Computed properties of HfZr2TiN4 (I-4m2)

The starting structure is that of HfN (Fm-3m), with 1/2 of the Hf replaced by Zr and 1/4 of the Hf replaced by Ti in one ordered arrangement.

Method
The DFT code relaxed the cell in PBEsol, with the DFT code's soft PAW datasets, plane waves to 420 eV, Gaussian smearing of 0.1 eV. A copy was also relaxed with the machine-learned potential SevenNet-l3i5.

Computing times, on virtual CPUs of a shared Intel Xeon (Granite Rapids) server
Method | k-points | One run
PBEsol | 11×11×11 | 2.1 min on 1 CPU
r2SCAN | 11×11×11 | 2.4 min on 1 CPU
SevenNet-l3i5 | n/a | under 1 s on 1 CPU
One run is the wall time to compute the 8-atom cell from scratch, at fixed geometry with those k-points, plus any analysis of its bands, orbitals and charges, which differs between methods.

The resistivity is only the part that phonons cause in a perfect, ordered crystal, by the Boltzmann equation with harmonic phonons and no thermal expansion. In tests, half of 39 compounds measured 1.2 to 2 times PBEsol's, in part from their defects. A third measured more, carbides often several times as much, and a few somewhat less. Spin-orbit coupling is left out, and can matter with Hf: in tests with Ta, W, Re, Ir and Pt, leaving it out put the resistivity 4 to 36% low. The mean over directions is the inverse of the mean conductivity, and is near a polycrystal's value.

Properties
Property | PBEsol | SevenNet-l3i5
Formation energy (eV/atom) | −1.879 | −1.713
Volume per atom (Å³) | 11.15 | 11.53
Resistivity from phonons at 300 K (mean over directions), in μΩ cm | 18.7 | n/a
Bulk modulus (GPa) | 276 | 259

It has no band gap in PBEsol, and the states at the Fermi level are mainly Ti d and Zr d.

Stability
At 0 K, PBEsol finds no imaginary vibration in a supercell of 216 atoms.

Structure
The crystal is tetragonal (I-4m2). Its primitive cell in JSON:
{"lattice_angstrom": [[-2.2373, 2.2373, 4.457], [2.2373, -2.2373, 4.457], [2.2373, 2.2373, -4.457]], "species": ["N", "N", "N", "N", "Ti", "Zr", "Zr", "Hf"], "fractional": [[0.2447, 0.2447, 0.0], [0.9972, 0.4972, 0.5], [0.7553, 0.7553, 0.0], [0.5028, 0.0028, 0.5], [0.0, 0.0, 0.0], [0.5, 0.5, 0.0], [0.25, 0.75, 0.5], [0.75, 0.25, 0.5]]}